Computed properties of Mn2FeCoPt4B4 (Amm2)

This crystal was modelled from MnCoNi2B2 (Fmm2; itself made from Ni2B by substitution) by replacing 50% of the Co by Fe in an ordered pattern, then replacing Ni by Pt.

Method
We optimised the atoms and lattice with plane-wave PBEsol in VASP, keeping the symmetry. For comparison we relaxed it with the machine-learned potential MACE-MPA-0 and r2SCAN (VASP).

Computing times, on virtual CPUs of a shared server
Method | k-points | One run
PBEsol (VASP) | 8×7×7 | 2.6 min on 12 CPUs
r2SCAN (VASP) | 8×7×7 | 5.4 min on 16 CPUs
MACE-MPA-0 | n/a | under 1 s on 1 CPU
One run is the wall time to compute the 12-atom cell from scratch, at fixed geometry with those k-points, plus any analysis of its bands, orbitals and charges, which differs between methods.

The density of states is a broadened average over interpolated bands, and can be 20% or more from the value at the Fermi level itself. The formation energy's elemental references include antiferromagnetic fcc Mn. Bulk Mn2FeCoPt4B4 was computed with parallel spins. At its relaxed geometry under PBEsol, one antiparallel start ends about 130 meV per magnetic atom higher, and no other order was tried.

Structure
Orthorhombic, Amm2 (No. 38), with a = 4.671 Å, b = 7.550 Å, c = 7.474 Å
B 8f (0.210, 0.237, 0.236)
Mn 2b (1/2, 0, 0.850), 2a (0, 0, 0.326)
Fe 2b (1/2, 0, 0.205)
Co 2a (0, 0, 0.656)
Pt 4e (1/2, 0.325, 0.038), 4d (0, 0.328, 0.472)

Properties
Formation energy (eV/atom): PBEsol gives −0.110, MACE-MPA-0 gives −0.120
Spin moment per atom (μB): PBEsol gives 0.67, r2SCAN gives 0.96
Volume per atom (Å³): PBEsol gives 10.98, MACE-MPA-0 gives 11.03
Density of states within 0.4 eV of E_F (states/eV per atom): PBEsol gives 0.65, r2SCAN gives 0.36

It has no band gap in PBEsol, and the states at the Fermi level are mainly Mn d, Pt d and Co d.

Stability
At 0 K, MACE-MPA-0 finds it unstable, with imaginary vibration at the zone centre (down to 92i cm⁻¹).